Relaxed structures: NdTeCl

Films of NdTeCl were cut with (001) or (100) faces. Each has the bulk's composition, and bare surfaces. The in-plane lattice was held at the bulk's, and all atoms relaxed.

NdTeCl (P4/nmm), spin-polarized, relaxed in SCAN+rVV10 (VASP):
{"group": "P4/nmm", "origin": 2, "cell": {"a": 4.459, "c": 8.119}, "sites": [["Cl", "2a", 0.25, 0.75, 0], ["Nd", "2c", 0.25, 0.25, 0.7626], ["Te", "2c", 0.25, 0.25, 0.3637]]}

The (001) surface of NdTeCl (P4/nmm), 8.0 Å film, spin-polarized, relaxed in PBEsol (VASP):
6
Lattice="4.4082 0 0 0 4.4082 0 0 0 18.8606" pbc="T T F"
Te 2.204 0 6.451
Nd 0 2.204 7.539
Cl 0 0 9.43
Cl 2.204 2.204 9.43
Nd 2.204 0 11.322
Te 0 2.204 12.409
